Computed properties of Zr4Ir3PtGa2Al2 (Imm2)

Zr4Ir3PtGa2Al2 was modelled from Zr2Pt2GaAl (P-6m2) by replacing 75% of the Pt by Ir in an ordered pattern.

r2SCAN: meta-GGA DFT (VASP), gave the structure
PBEsol: plane-wave DFT (VASP), relaxed for itself
PET-OMAD-S: machine-learned potential, relaxed for itself
SOGGA: plane-wave DFT (VASP), at the r2SCAN geometry

Computing times, on virtual CPUs of a shared AMD EPYC server
Method | k-points | One run
r2SCAN (VASP) | 8×8×8 | not given
r2SCAN (GPAW) | 8×8×8 | 26 min on 8 CPUs
PBEsol (VASP) | 8×8×8 | not given
SOGGA (VASP) | 8×8×8 | not given
PET-OMAD-S | n/a | under 1 s on 1 CPU
One run is the wall time to compute the 12-atom cell from scratch, at fixed geometry with those k-points, plus any analysis of its bands, orbitals and charges, which differs between methods.

A machine-learned potential finds that this structure, once disturbed, distorts and gains at least 68 meV per atom. SOGGA is a GGA for solids, which keeps the gradient expansion to second order. The density of states is a broadened average over interpolated bands, and can be 20% or more from the value at the Fermi level itself.

data_Zr4Ir3PtGa2Al2
_symmetry_space_group_name_H-M 'Imm2'
_symmetry_Int_Tables_number 44
_cell_length_a 4.36
_cell_length_b 12.654
_cell_length_c 7.542
_cell_angle_alpha 90
_cell_angle_beta 90
_cell_angle_gamma 90
loop_
_atom_site_label
_atom_site_fract_x
_atom_site_fract_y
_atom_site_fract_z
Al1 0 0.2117 0.6681
Ga1 0 0 0.3432
Ga2 0 0.5 0.327
Zr1 0 0.1296 0.0369
Zr2 0 0.3695 0.9566
Ir1 0 0.2589 0.3363
Ir2 0.5 0 0.1649
Pt1 0 0 0.6691

Property | Method and value
Formation energy (eV/atom) | r2SCAN gives −0.937, PBEsol gives −0.840, PET-OMAD-S gives −0.818
Volume per atom (Å³) | r2SCAN gives 17.34, PBEsol gives 16.96, PET-OMAD-S gives 16.95
Density of states within 0.4 eV of E_F (states/eV per atom) | r2SCAN gives 0.50, PBEsol gives 0.60, SOGGA gives 0.59

It has no band gap in r2SCAN, and the states at the Fermi level are mainly Zr d and Ir d.

At 0 K, PET-OMAD-S finds a vibration that is very soft or unstable.